Relaxed structures: InGaTe2

One point defect at a time was put into InGaTe2: Ga vacancy; In vacancy; Ga-on-Te antisite (next to 4 Ga and 2 In). The perfect cell has 32 atoms. Its lattice was held, and the atoms relaxed.

A neutral Ga vacancy in InGaTe2 (P4/mmm), 32-atom cell, relaxed in r2SCAN:
{"group": "I4/mmm", "cell": {"a": 12.071, "c": 12.283}, "sites": [["Ga", "2b", 0, 0, 0.5], ["Ga", "4c", 0, 0.5, 0], ["Ga", "8h", 0.2491, 0.2491, 0], ["In", "16n", 0, 0.2486, 0.2478], ["Te", "4d", 0, 0.5, 0.25], ["Te", "4e", 0, 0, 0.2554], ["Te", "8f", 0.25, 0.25, 0.25], ["Te", "8i", 0, 0.2571, 0], ["Te", "8j", 0, 0.25, 0.5]]}

A neutral Ga vacancy in InGaTe2 (P4/mmm), 32-atom cell, relaxed in PBE:
{"group": "I4/mmm", "cell": {"a": 12.22, "c": 12.314}, "sites": [["Ga", "2b", 0, 0, 0.5], ["Ga", "4c", 0, 0.5, 0], ["Ga", "8h", 0.249, 0.249, 0], ["In", "16n", 0, 0.2487, 0.2483], ["Te", "4d", 0, 0.5, 0.25], ["Te", "4e", 0, 0, 0.2554], ["Te", "8f", 0.25, 0.25, 0.25], ["Te", "8i", 0, 0.2576, 0], ["Te", "8j", 0, 0.2496, 0.5]]}

A neutral In vacancy in InGaTe2 (P4/mmm), 32-atom cell, relaxed in r2SCAN:
{"group": "I4/mmm", "cell": {"a": 12.071, "c": 12.283}, "sites": [["Ga", "16n", 0, 0.2474, 0.2468], ["In", "2b", 0, 0, 0.5], ["In", "4c", 0, 0.5, 0], ["In", "8h", 0.2486, 0.2486, 0], ["Te", "4d", 0, 0.5, 0.25], ["Te", "4e", 0, 0, 0.2533], ["Te", "8f", 0.25, 0.25, 0.25], ["Te", "8i", 0, 0.251, 0], ["Te", "8j", 0, 0.2504, 0.5]]}

A neutral In vacancy in InGaTe2 (P4/mmm), 32-atom cell, relaxed in PBE:
{"group": "I4/mmm", "cell": {"a": 12.22, "c": 12.314}, "sites": [["Ga", "16n", 0, 0.2476, 0.2474], ["In", "2b", 0, 0, 0.5], ["In", "4c", 0, 0.5, 0], ["In", "8h", 0.2485, 0.2485, 0], ["Te", "4d", 0, 0.5, 0.25], ["Te", "4e", 0, 0, 0.2528], ["Te", "8f", 0.25, 0.25, 0.25], ["Te", "8i", 0, 0.2509, 0], ["Te", "8j", 0, 0.2503, 0.5]]}

A neutral Ga-on-Te antisite (next to 4 Ga and 2 In) in InGaTe2 (P4/mmm), 32-atom cell, relaxed in r2SCAN:
{"group": "Fmm2", "cell": {"a": 12.283, "b": 17.071, "c": 17.071}, "sites": [["Ga", "4a", 0, 0, 0.2668], ["Ga", "8c", 0, 0.1048, 0.146], ["Ga", "8c", 0, 0.1204, 0.3736], ["Ga", "8c", 0, 0.124, 0.6249], ["Ga", "8c", 0, 0.1254, 0.8728], ["In", "8b", 0.25, 0.25, 0.2487], ["In", "8b", 0.25, 0.25, 0.4993], ["In", "8d", 0.2376, 0, 0.2504], ["In", "8d", 0.249, 0, 0.9991], ["Te", "4a", 0, 0, 0.5005], ["Te", "4a", 0, 0, 0.7489], ["Te", "4a", 0, 0, 0.9998], ["Te", "8c", 0, 0.2414, 0.4907], ["Te", "8c", 0, 0.2497, 0.7451], ["Te", "16e", 0.2467, 0.1261, 0.8748], ["Te", "16e", 0.2498, 0.1257, 0.123]]}

A neutral Ga-on-Te antisite (next to 4 Ga and 2 In) in InGaTe2 (P4/mmm), 32-atom cell, relaxed in PBE:
{"group": "Fmm2", "cell": {"a": 12.314, "b": 17.281, "c": 17.281}, "sites": [["Ga", "4a", 0, 0, 0.2675], ["Ga", "8c", 0, 0.1066, 0.143], ["Ga", "8c", 0, 0.1236, 0.3743], ["Ga", "8c", 0, 0.1239, 0.6246], ["Ga", "8c", 0, 0.1254, 0.8733], ["In", "8b", 0.25, 0.25, 0.2484], ["In", "8b", 0.25, 0.25, 0.4994], ["In", "8d", 0.2411, 0, 0.2502], ["In", "8d", 0.2495, 0, 0.9986], ["Te", "4a", 0, 0, 0.5006], ["Te", "4a", 0, 0, 0.7492], ["Te", "4a", 0, 0, 0.9983], ["Te", "8c", 0, 0.2435, 0.4931], ["Te", "8c", 0, 0.2495, 0.746], ["Te", "16e", 0.2472, 0.1262, 0.8747], ["Te", "16e", 0.2497, 0.1255, 0.623]]}
